Relaxed structures: NaAuS2O8

One point defect at a time was put into NaAuS2O8: O vacancy (site 2 of 4); Na vacancy. The perfect cell has 48 atoms. Its lattice was held, and the atoms relaxed.

NaAuS2O8 (P21/c), relaxed in r2SCAN:
{"group": "P2_1/c", "cell": {"a": 4.712, "b": 8.4, "c": 9.158, "beta": 114.82}, "sites": [["Au", "2c", 0, 0, 0.5], ["Na", "2a", 0, 0, 0], ["O", "4e", 0.2322, 0.1102, 0.2496], ["O", "4e", 0.2465, 0.7042, 0.0601], ["O", "4e", 0.319, 0.124, 0.8718], ["O", "4e", 0.3657, 0.1399, 0.5357], ["S", "4e", 0.3968, 0.2091, 0.3872]]}

NaAuS2O8 (P21/c), relaxed in PBEsol:
{"group": "P2_1/c", "cell": {"a": 4.729, "b": 8.532, "c": 9.258, "beta": 115.21}, "sites": [["Au", "2c", 0, 0, 0.5], ["Na", "2a", 0, 0, 0], ["O", "4e", 0.2299, 0.1092, 0.2513], ["O", "4e", 0.2446, 0.7006, 0.0558], ["O", "4e", 0.3228, 0.1285, 0.8763], ["O", "4e", 0.3651, 0.1368, 0.5373], ["S", "4e", 0.3966, 0.2057, 0.3898]]}

NaAuS2O8 (P21/c), relaxed in r2SCAN+D3(BJ)-ATM:
{"group": "P2_1/c", "cell": {"a": 4.703, "b": 8.218, "c": 9.106, "beta": 114.44}, "sites": [["Au", "2c", 0, 0, 0.5], ["Na", "2a", 0, 0, 0], ["O", "4e", 0.2364, 0.6087, 0.7491], ["O", "4e", 0.2462, 0.2085, 0.5615], ["O", "4e", 0.316, 0.6178, 0.3672], ["O", "4e", 0.3652, 0.6433, 0.0352], ["S", "4e", 0.3971, 0.7121, 0.8853]]}

A neutral O vacancy (site 2 of 4) in NaAuS2O8 (P21/c), 48-atom cell, relaxed in r2SCAN:
47
Lattice="3.8638 0 -8.3025 9.4238 0 0.0231 -4.7119 -8.4002 -0.0115" pbc="T T T"
Au 3.924 -4.143 -8.282
Au 8.842 -4.232 -8.179
O 0.825 -5.642 -8.029
O 5.549 -5.226 -7.985
O 4.962 -2.465 -7.876
O 10.05 -1.465 -7.561
S 10.533 -2.816 -7.474
S 6.413 -2.392 -7.312
O 6.606 -0.962 -7.18
O -0.797 -7.554 -6.253
O 4.006 -7.42 -6.214
O 1.528 -3.312 -6.209
O 6.563 -3.186 -6.13
O 8.587 -5.288 -5.289
O 3.936 -5.198 -5.176
S -0.512 -6.683 -5.145
S 4.225 -6.606 -5.055
O 0.976 -6.701 -4.748
O 5.695 -6.661 -4.576
O 5.052 -1.173 -4.455
O 9.737 -1.141 -4.365
Au 1.912 -8.384 -4.154
Au 6.625 -8.386 -4.101
Na 6.609 -4.235 -4.131
Na 1.948 -4.147 -4.113
O -1.193 -7.228 -3.876
O 3.476 -7.186 -3.84
O 2.854 -1.71 -3.654
O 7.548 -1.674 -3.556
S 4.339 -1.757 -3.219
O 4.639 -3.161 -3.103
S 9.025 -1.718 -3.125
O -0.091 -3.121 -3.02
O 2.124 -5.018 -2.067
O 4.595 -0.933 -2.076
O 6.868 -5.139 -2.044
O 9.282 -0.886 -1.982
O -2.417 -7.439 -1.204
O 1.896 -7.242 -1.076
S -2.241 -6.022 -0.983
S 2.359 -5.882 -0.94
O -0.784 -5.885 -0.523
O 3.797 -5.909 -0.502
O 7.8 -2.987 -0.197
Na -0.031 -8.261 -0.066
O 3.462 -2.901 -0.125
Na 0.49 -0.009 -0.001

A neutral O vacancy (site 2 of 4) in NaAuS2O8 (P21/c), 48-atom cell, relaxed in PBEsol:
47
Lattice="3.9212 0 -8.3866 9.4587 0 -0.0256 -4.7294 -8.5318 0.0128" pbc="T T T"
Au 3.969 -4.199 -8.356
Na 4.484 -0.052 -8.373
Au 8.907 -4.309 -8.287
O 0.842 -5.72 -8.09
O 5.599 -5.267 -8.064
O 5.023 -2.53 -7.983
O 10.124 -1.532 -7.697
S 10.601 -2.895 -7.594
S 6.484 -2.461 -7.416
O 6.672 -1.02 -7.306
O -0.767 -7.699 -6.3
O 4.034 -7.549 -6.265
O 1.56 -3.384 -6.269
O 6.636 -3.246 -6.218
O 8.641 -5.419 -5.374
S -0.494 -6.822 -5.182
O 3.984 -5.317 -5.204
S 4.257 -6.738 -5.095
O 0.998 -6.833 -4.766
O 5.734 -6.796 -4.609
O 5.11 -1.167 -4.533
O 9.803 -1.131 -4.46
Au 1.942 -8.511 -4.195
Au 6.672 -8.517 -4.178
Na 6.633 -4.331 -4.211
Na 2.002 -4.19 -4.144
O -1.183 -7.368 -3.906
O 3.499 -7.317 -3.874
O 2.89 -1.707 -3.754
O 7.604 -1.664 -3.645
S 4.379 -1.759 -3.3
O 4.663 -3.177 -3.203
S 9.089 -1.709 -3.209
O -0.071 -3.122 -3.062
O 6.894 -5.216 -2.083
O 2.123 -5.068 -2.079
O 4.627 -0.947 -2.137
O 9.351 -0.877 -2.058
O -2.399 -7.523 -1.165
O 1.892 -7.299 -1.069
S -2.253 -6.092 -0.957
S 2.35 -5.929 -0.939
O 3.796 -5.961 -0.489
O -0.796 -5.942 -0.471
O 7.831 -3.055 -0.234
Na -0.005 -8.397 -0.07
O 3.486 -2.976 -0.149

A neutral O vacancy (site 2 of 4) in NaAuS2O8 (P21/c), 48-atom cell, relaxed in r2SCAN+D3(BJ)-ATM:
47
Lattice="3.8218 0 -8.2647 9.4054 0 0.0621 -4.7027 -8.2178 -0.031" pbc="T T T"
Au 3.89 -4.051 -8.254
Au 8.801 -4.131 -8.112
O 0.8 -5.542 -7.997
O 5.511 -5.138 -7.947
O 4.92 -2.373 -7.833
O 10.02 -1.375 -7.467
S 10.496 -2.729 -7.401
S 6.363 -2.312 -7.249
O 6.559 -0.888 -7.08
O -0.827 -7.393 -6.232
O 3.994 -7.265 -6.194
O 1.522 -3.241 -6.187
O 6.498 -3.137 -6.087
O 8.553 -5.118 -5.253
O 3.906 -5.035 -5.181
S -0.533 -6.511 -5.136
S 4.203 -6.44 -5.044
O 0.956 -6.528 -4.745
O 5.669 -6.486 -4.555
O 5.014 -1.179 -4.42
O 9.703 -1.15 -4.316
Au 1.887 -8.21 -4.145
Au 6.593 -8.208 -4.057
Na 1.901 -4.086 -4.106
Na 6.591 -4.127 -4.079
O -1.211 -7.044 -3.862
O 3.451 -7.013 -3.828
O 2.825 -1.709 -3.598
O 7.509 -1.683 -3.522
S 4.312 -1.745 -3.169
S 8.982 -1.715 -3.077
O -0.111 -3.114 -2.989
O 4.621 -3.143 -3.025
O 2.151 -4.901 -2.055
O 6.846 -5.017 -2.007
O 4.575 -0.897 -2.047
O 9.223 -0.867 -1.945
O -2.428 -7.327 -1.236
O 1.915 -7.136 -1.095
S -2.238 -5.914 -1.001
S 2.373 -5.779 -0.938
O -0.777 -5.787 -0.553
O 3.809 -5.813 -0.487
O 7.795 -2.893 -0.173
Na -4.312 -8.171 -0.057
Na -0.044 -8.085 -0.064
O 3.466 -2.797 -0.1

A neutral Na vacancy in NaAuS2O8 (P21/c), 48-atom cell, spin-polarized, relaxed in r2SCAN:
{"group": "P-1", "cell": {"a": 9.158, "b": 9.424, "c": 9.631, "alpha": 60.71, "beta": 78.15, "gamma": 65.18}, "sites": [["Au", "1d", 0.5, 0, 0], ["Au", "1e", 0.5, 0.5, 0], ["Au", "2i", 0.0031, 0.7507, 0.4927], ["Na", "1c", 0, 0.5, 0], ["Na", "2i", 0.4992, 0.2509, 0.4999], ["O", "2i", 0.031, 0.9971, 0.6474], ["O", "2i", 0.0364, 0.4997, 0.6351], ["O", "2i", 0.0595, 0.2277, 0.3043], ["O", "2i", 0.0654, 0.7235, 0.2925], ["O", "2i", 0.1314, 0.5807, 0.1288], ["O", "2i", 0.1399, 0.1073, 0.1242], ["O", "2i", 0.2469, 0.9407, 0.8896], ["O", "2i", 0.2499, 0.4402, 0.8873], ["O", "2i", 0.2507, 0.4147, 0.3941], ["O", "2i", 0.2512, 0.9211, 0.3947], ["O", "2i", 0.3725, 0.0278, 0.6248], ["O", "2i", 0.374, 0.5277, 0.6226], ["O", "2i", 0.44, 0.7252, 0.7964], ["O", "2i", 0.4415, 0.2251, 0.7955], ["O", "2i", 0.4637, 0.6121, 0.1406], ["O", "2i", 0.4652, 0.1133, 0.1388], ["S", "2i", 0.1147, 0.5472, 0.2926], ["S", "2i", 0.117, 0.0557, 0.2913], ["S", "2i", 0.3844, 0.9063, 0.7926], ["S", "2i", 0.3883, 0.4064, 0.7898]]}

A neutral Na vacancy in NaAuS2O8 (P21/c), 48-atom cell, spin-polarized, relaxed in PBEsol:
{"group": "P-1", "cell": {"a": 9.258, "b": 9.459, "c": 9.755, "alpha": 61.0, "beta": 78.08, "gamma": 64.79}, "sites": [["Au", "1d", 0.5, 0, 0], ["Au", "1e", 0.5, 0.5, 0], ["Au", "2i", 0.0035, 0.7509, 0.4916], ["Na", "1c", 0, 0.5, 0], ["Na", "2i", 0.5, 0.7504, 0.5024], ["O", "2i", 0.0316, 0.9992, 0.6454], ["O", "2i", 0.0377, 0.5021, 0.6309], ["O", "2i", 0.0552, 0.2264, 0.3092], ["O", "2i", 0.0615, 0.7222, 0.2951], ["O", "2i", 0.1273, 0.5774, 0.1341], ["O", "2i", 0.1379, 0.107, 0.1297], ["O", "2i", 0.2493, 0.4123, 0.3958], ["O", "2i", 0.2496, 0.9189, 0.398], ["O", "2i", 0.2511, 0.9415, 0.8889], ["O", "2i", 0.2516, 0.4414, 0.8881], ["O", "2i", 0.3791, 0.5238, 0.6273], ["O", "2i", 0.3809, 0.0224, 0.6281], ["O", "2i", 0.4452, 0.2225, 0.7992], ["O", "2i", 0.4472, 0.7217, 0.7996], ["O", "2i", 0.4611, 0.1144, 0.1363], ["O", "2i", 0.462, 0.6143, 0.1367], ["S", "2i", 0.1126, 0.5441, 0.2963], ["S", "2i", 0.1157, 0.0536, 0.2956], ["S", "2i", 0.3899, 0.9045, 0.7949], ["S", "2i", 0.391, 0.4047, 0.7933]]}

A neutral Na vacancy in NaAuS2O8 (P21/c), 48-atom cell, spin-polarized, relaxed in r2SCAN+D3(BJ)-ATM:
{"group": "P-1", "cell": {"a": 9.106, "b": 9.406, "c": 9.468, "alpha": 60.22, "beta": 78.14, "gamma": 65.56}, "sites": [["Au", "1d", 0.5, 0, 0], ["Au", "1e", 0.5, 0.5, 0], ["Au", "2i", 0.0027, 0.7505, 0.4939], ["Na", "1c", 0, 0.5, 0], ["Na", "2i", 0.4996, 0.2493, 0.4996], ["O", "2i", 0.0312, 0.9956, 0.6493], ["O", "2i", 0.0358, 0.4978, 0.6392], ["O", "2i", 0.0611, 0.2302, 0.2986], ["O", "2i", 0.0664, 0.7266, 0.289], ["O", "2i", 0.1356, 0.585, 0.122], ["O", "2i", 0.142, 0.1082, 0.1171], ["O", "2i", 0.2443, 0.9379, 0.8924], ["O", "2i", 0.2497, 0.4371, 0.8892], ["O", "2i", 0.2511, 0.4169, 0.3947], ["O", "2i", 0.2515, 0.9226, 0.3943], ["O", "2i", 0.3651, 0.0328, 0.6193], ["O", "2i", 0.3688, 0.5328, 0.6164], ["O", "2i", 0.436, 0.7277, 0.7927], ["O", "2i", 0.4401, 0.2272, 0.7911], ["O", "2i", 0.4642, 0.6098, 0.1443], ["O", "2i", 0.4675, 0.111, 0.142], ["S", "2i", 0.1162, 0.5502, 0.2892], ["S", "2i", 0.1179, 0.0573, 0.2874], ["S", "2i", 0.3802, 0.9079, 0.7905], ["S", "2i", 0.3864, 0.4078, 0.7868]]}
